Relaxed structures: ScGaN2

In ScGaN2, every Ga atom was replaced by Al or In. Each began in the structure of ScGaN2, and the atoms and the lattice relaxed within its symmetry.

ScGaN2 (P3m1), relaxed in PBEsol (VASP):
{"group": "P3m1", "cell": {"a": 3.334, "c": 10.617}, "sites": [["Ga", "1a", 0, 0, 0.0066], ["Ga", "1b", "1/3", "2/3", 0.2441], ["N", "1a", 0, 0, 0.1918], ["N", "1a", 0, 0, 0.6866], ["N", "1b", "1/3", "2/3", 0.427], ["N", "1b", "1/3", "2/3", 0.9529], ["Sc", "1a", 0, 0, 0.4885], ["Sc", "1b", "1/3", "2/3", 0.7526]]}

ScGaN2 (P3m1), relaxed in r2SCAN (VASP):
{"group": "P3m1", "cell": {"a": 3.348, "c": 10.683}, "sites": [["Ga", "1a", 0, 0, 0.0077], ["Ga", "1b", "1/3", "2/3", 0.244], ["N", "1a", 0, 0, 0.1919], ["N", "1a", 0, 0, 0.6862], ["N", "1b", "1/3", "2/3", 0.4259], ["N", "1b", "1/3", "2/3", 0.9536], ["Sc", "1a", 0, 0, 0.4878], ["Sc", "1b", "1/3", "2/3", 0.753]]}

ScAlN2 (P3m1), relaxed in PBEsol (VASP):
{"group": "P3m1", "cell": {"a": 3.305, "c": 10.375}, "sites": [["Al", "1a", 0, 0, 0.0101], ["Al", "1b", "1/3", "2/3", 0.2389], ["N", "1a", 0, 0, 0.193], ["N", "1a", 0, 0, 0.6877], ["N", "1b", "1/3", "2/3", 0.4205], ["N", "1b", "1/3", "2/3", 0.9614], ["Sc", "1a", 0, 0, 0.4834], ["Sc", "1b", "1/3", "2/3", 0.755]]}

ScInN2 (P3m1), relaxed in r2SCAN (VASP):
{"group": "P3m1", "cell": {"a": 3.571, "c": 10.821}, "sites": [["In", "1a", 0, 0, 0.9911], ["In", "1b", "1/3", "2/3", 0.2528], ["N", "1a", 0, 0, 0.1946], ["N", "1a", 0, 0, 0.6895], ["N", "1b", "1/3", "2/3", 0.4561], ["N", "1b", "1/3", "2/3", 0.9324], ["Sc", "1a", 0, 0, 0.4971], ["Sc", "1b", "1/3", "2/3", 0.7365]]}

ScAlN2 (P3m1), held on the lattice of ScGaN2, relaxed in PBEsol (VASP):
{"group": "P3m1", "cell": {"a": 3.334, "c": 10.617}, "sites": [["Al", "1a", 0, 0, 0.011], ["Al", "1b", "1/3", "2/3", 0.2401], ["N", "1a", 0, 0, 0.192], ["N", "1a", 0, 0, 0.6871], ["N", "1b", "1/3", "2/3", 0.4198], ["N", "1b", "1/3", "2/3", 0.9602], ["Sc", "1a", 0, 0, 0.4843], ["Sc", "1b", "1/3", "2/3", 0.7555]]}

ScAlN2 (P3m1), held on the lattice of ScGaN2, relaxed in r2SCAN (VASP):
{"group": "P3m1", "cell": {"a": 3.348, "c": 10.682}, "sites": [["Al", "1a", 0, 0, 0.0123], ["Al", "1b", "1/3", "2/3", 0.24], ["N", "1a", 0, 0, 0.1918], ["N", "1a", 0, 0, 0.6868], ["N", "1b", "1/3", "2/3", 0.418], ["N", "1b", "1/3", "2/3", 0.9616], ["Sc", "1a", 0, 0, 0.4834], ["Sc", "1b", "1/3", "2/3", 0.7561]]}
